Trigonal TaMo2Ni from first principles

This crystal was built from NbMo2Ni (R-3m; itself made from Mo by substitution) by replacing Nb by Ta.

Our DFT code relaxed the cell in r2SCAN, with our DFT code's soft PAW datasets, plane waves to 500 eV, Gaussian smearing of 0.1 eV. That geometry also served for the hybrid HSE06 (our DFT code). A copy was also relaxed with PBEsol (our DFT code) and the machine-learned potential PET-OMat-S.

Computing times, on virtual CPUs of a shared AMD EPYC server
Method | k-points | One run
r2SCAN (our DFT code) | 16×16×16 | 87 s on 1 CPU
r2SCAN (VASP) | 16×16×16 | not given
PBEsol (our DFT code) | 16×16×16 | 68 s on 1 CPU
r2SCAN-L (VASP) | 16×16×16 | not given
r2SCAN+rVV10 (our DFT code) | 16×16×16 | 58 s on 1 CPU
HSE06 (our DFT code) | 13×13×13 | 38 s on 12 CPUs
HSEsol (our DFT code) | 13×13×13 | 31 s on 12 CPUs
PET-OMat-S | n/a | under 1 s on 1 CPU
One run is the wall time to compute the 4-atom cell from scratch, at fixed geometry with those k-points, plus any analysis of its bands, orbitals and charges, which differs between methods.

A machine-learned potential finds that this structure, once disturbed, distorts and gains at least 290 meV per atom. The properties listed below are for a state with no moment on Ni. The Fermi velocity is from interpolated bands, which at times puts it 10 to 20% too low. HSE06 tends to make a metal's bands too wide and its moments too large, so a GGA is often nearer to measurement. The density of states is a broadened average over interpolated bands, and can be 20% or more from the value at the Fermi level itself.

Property | r2SCAN | HSE06 | PBEsol | PET-OMat-S
Formation energy (eV/atom) | 0.331 | n/a | 0.284 | 0.286
Volume per atom (Å³) | 15.23 | n/a | 14.97 | 15.51
Density of states at E_F (states/eV per atom) | 0.90 | 0.63 | 0.92 | n/a
Highest phonon at Γ (cm⁻¹) | n/a | n/a | 245 | 226
Mean Fermi velocity (10⁵ m/s) | 3.9 | 4.9 | 4.0 | n/a

It has no band gap in r2SCAN, and the states at the Fermi level are mainly Mo d and Ni d. It has none in HSE06 or HSEsol either.

At 0 K, PBEsol finds it unstable, with imaginary vibration at the zone centre (down to 34i cm⁻¹). In r2SCAN it is unstable against its elements.

The crystal is trigonal (R-3m). Its primitive cell in POSCAR format:
TaMo2Ni
1.0
-2.7471 0 0
1.3736 -2.3791 0
1.3736 0.793 9.3237
Ni Ta Mo
1 1 2
Direct
0 0 0
0 0.5 0.5
0.5155 0.2578 0.7733
0.4845 0.7422 0.2267